Computed properties of LaY3Bi2AsTe (C2/m)

This crystal was derived from La4Bi2AsTe (P2/m) by replacing 75% of the La by Y in an ordered pattern.

We optimised the atoms and lattice with plane-wave r2SCAN in our DFT code, keeping the symmetry. For comparison we relaxed it with PBEsol (our DFT code) and the machine-learned potential MACE-MPA-0.

Computing times, on virtual CPUs of a shared Intel Xeon server
Method | k-points | One run
r2SCAN (our DFT code) | 4×4×4 | 88 s on 4 CPUs
r2SCAN (VASP) | 4×4×4 | not given
PBEsol (our DFT code) | 4×4×4 | 96 s on 2 CPUs
HSEsol (our DFT code) | 4×4×4 | 2.6 min on 8 CPUs
HSE06 (our DFT code) | 4×4×4 | 3.5 min on 8 CPUs
MACE-MPA-0 | n/a | under 1 s on 1 CPU
One run is the wall time to compute the 16-atom cell from scratch, at fixed geometry with those k-points, plus any analysis of its bands, orbitals and charges, which differs between methods.

The density of states is a broadened average over interpolated bands, and can be 20% or more from the value at the Fermi level itself.

The crystal is monoclinic (C2/m). Its primitive cell in POSCAR format:
LaY3Bi2AsTe
1.0
-7.6546 4.4101 0.0063
-7.6546 -4.4101 0.0063
5.1015 0 7.2364
As Te La Y Bi
2 2 2 6 4
Direct
0 0.5 0
0.5 0 0
0 0 0.5
0.5 0.5 0.5
0.2499 0.2499 0.7648
0.7501 0.7501 0.2352
0.7516 0.7516 0.7665
0.2484 0.2484 0.2335
0.2417 0.7413 0.2379
0.7413 0.2417 0.2379
0.2587 0.7583 0.7621
0.7583 0.2587 0.7621
0 0 0
0.5 0.5 0
0.5 0 0.5
0 0.5 0.5

Method | Formation energy (eV/atom) | Volume per atom (Å³) | Bulk modulus (GPa) | Density of states within 0.4 eV of E_F (states/eV per atom)
r2SCAN | −1.438 | 30.55 | n/a | 0.31
PBEsol | −1.232 | 29.32 | n/a | 0.34
MACE-MPA-0 | −1.202 | 30.56 | 56 | n/a

It has no band gap in r2SCAN, and the states at the Fermi level are mainly Y d. It has none in HSEsol or HSE06 either.

At 0 K, MACE-MPA-0 finds no imaginary vibration at the zone centre. Its r2SCAN energy of mixing from La4Bi2AsTe and Y4Bi2AsTe in the P2/m structure is +26 meV/atom.